Relaxed structures: TiNi2Si3

Hydrostatic pressure was applied to TiNi2Si3. The atoms and the lattice relaxed at each pressure.

TiNi2Si3 (R3m), at 1.5 GPa, relaxed in r2SCAN (VASP):
{"group": "R3m", "cell": {"a": 3.823, "c": 19.211}, "sites": [["Ni", "3a", 0, 0, 0.5024], ["Ni", "3a", 0, 0, 0.9966], ["Si", "3a", 0, 0, 0.1259], ["Si", "3a", 0, 0, 0.6242], ["Si", "3a", 0, 0, 0.8764], ["Ti", "3a", 0, 0, 0.3745]]}

TiNi2Si3 (R3m), at 1.5 GPa, relaxed in PBEsol (VASP):
{"group": "R3m", "cell": {"a": 3.814, "c": 19.188}, "sites": [["Ni", "3a", 0, 0, 0.0031], ["Ni", "3a", 0, 0, 0.4976], ["Si", "3a", 0, 0, 0.1236], ["Si", "3a", 0, 0, 0.3754], ["Si", "3a", 0, 0, 0.8749], ["Ti", "3a", 0, 0, 0.6253]]}

TiNi2Si3 (R3m), at 3 GPa, relaxed in r2SCAN (VASP):
{"group": "R3m", "cell": {"a": 3.812, "c": 19.154}, "sites": [["Ni", "3a", 0, 0, 0.0034], ["Ni", "3a", 0, 0, 0.4976], ["Si", "3a", 0, 0, 0.1237], ["Si", "3a", 0, 0, 0.3759], ["Si", "3a", 0, 0, 0.874], ["Ti", "3a", 0, 0, 0.6255]]}

TiNi2Si3 (R3m), at 3 GPa, relaxed in PBEsol (VASP):
{"group": "R3m", "cell": {"a": 3.803, "c": 19.13}, "sites": [["Ni", "3a", 0, 0, 0.003], ["Ni", "3a", 0, 0, 0.4977], ["Si", "3a", 0, 0, 0.1236], ["Si", "3a", 0, 0, 0.3754], ["Si", "3a", 0, 0, 0.8749], ["Ti", "3a", 0, 0, 0.6253]]}

TiNi2Si3 (R3m), at 4.5 GPa, relaxed in r2SCAN (VASP):
{"group": "R3m", "cell": {"a": 3.802, "c": 19.098}, "sites": [["Ni", "3a", 0, 0, 0.0033], ["Ni", "3a", 0, 0, 0.4976], ["Si", "3a", 0, 0, 0.1237], ["Si", "3a", 0, 0, 0.3759], ["Si", "3a", 0, 0, 0.874], ["Ti", "3a", 0, 0, 0.6254]]}

TiNi2Si3 (R3m), at 4.5 GPa, relaxed in PBEsol (VASP):
{"group": "R3m", "cell": {"a": 3.793, "c": 19.074}, "sites": [["Ni", "3a", 0, 0, 0.5023], ["Ni", "3a", 0, 0, 0.997], ["Si", "3a", 0, 0, 0.1251], ["Si", "3a", 0, 0, 0.6245], ["Si", "3a", 0, 0, 0.8763], ["Ti", "3a", 0, 0, 0.3747]]}
